Tetragonal MgNi2B2 from first principles

MgNi2B2 was built from MgCo2B2 (I4/mmm) by replacing Co by Ni.

The geometry is from r2SCAN (our DFT code, 500 eV cutoff) under symmetry constraints. Values from PBEsol (our DFT code) follow a separate relaxation.

Computing times, on virtual CPUs of a shared AMD EPYC server
Method | k-points | One run
r2SCAN (our DFT code) | 11×11×11 | 19 s on 1 CPU
PBEsol (our DFT code) | 11×11×11 | 20 s on 1 CPU
r2SCAN+rVV10 (our DFT code) | 11×11×11 | 15 s on 1 CPU
TM (VASP) | 11×11×11 | not given
HSE06 (our DFT code) | 9×9×9 | 25 s on 4 CPUs
HISS+SOC (our DFT code) | 9×9×9 | 1.8 min on 12 CPUs
RPA@r2SCAN (VASP) | n/a | not given
One run is the wall time to compute the 5-atom cell from scratch, at fixed geometry with those k-points, plus any analysis of its bands, orbitals and charges, which differs between methods. The RPA's time for a cell covers about twenty starts of its program, on the primitive cell and several k-meshes, which count as one run.

The properties listed below are for a state with no moment on Ni. The plasma energy is the unscreened one, from the bands' slopes on the Fermi surface, which was sampled on a fine grid of its own, and not on the k-mesh. It is not the plasmon's energy, which is shifted by transitions between bands. Among metals that have been measured, Drude fits to optical data mostly come within 10% of such values for simple and noble metals. They are up to about 40% lower for transition metals and their compounds, and lower still for strongly correlated ones. The mean over directions is a root mean square. The resistivity is only the part that phonons cause in a perfect, ordered crystal, by the Boltzmann equation with harmonic phonons and no thermal expansion. In tests, half of 74 compounds measured 1.1 to 2 times r2SCAN's value, or 1.2 to 2.1 times PBEsol's, in part from their defects. A quarter measured more, carbides often several times as much, and a few about a third less than was computed. The mean over directions is the inverse of the mean conductivity, and is near a polycrystal's value.

The crystal is tetragonal (I4/mmm). Its primitive cell in fractional coordinates:
a, b, c = 3.421, 3.421, 4.83 Å; α, β, γ = 110.74°, 69.26°, 90°
B 0.3937 0.6063 0.2127
B 0.6063 0.3937 0.7873
Mg 0 0 0
Ni 0.75 0.75 0.5
Ni 0.25 0.25 0.5

Formation energy (eV/atom): r2SCAN gives −0.263, PBEsol gives −0.279
Volume per atom (Å³): r2SCAN gives 9.78, PBEsol gives 9.72
Resistivity from phonons at 300 K (mean over directions), in μΩ cm: r2SCAN gives 15.2, PBEsol gives 14.4
Drude plasma energy (mean over directions), in eV: r2SCAN gives 5.48, PBEsol gives 5.41

It has no band gap in r2SCAN. It has none in HSE06 or HISS+SOC either.

At 0 K, r2SCAN finds no imaginary vibration in a supercell of 320 atoms. The RPA's numerical error is about 5 meV per atom in a crystal with a clear gap and 15 in one without, or at times three times that, so it doesn't resolve smaller differences. Its formation energies count from magnetic elements whose own energies can be 0.1 to 0.2 eV per atom off. In RPA@r2SCAN (VASP), at the r2SCAN geometry, this crystal's formation energy from the elements is −0.205 eV/atom.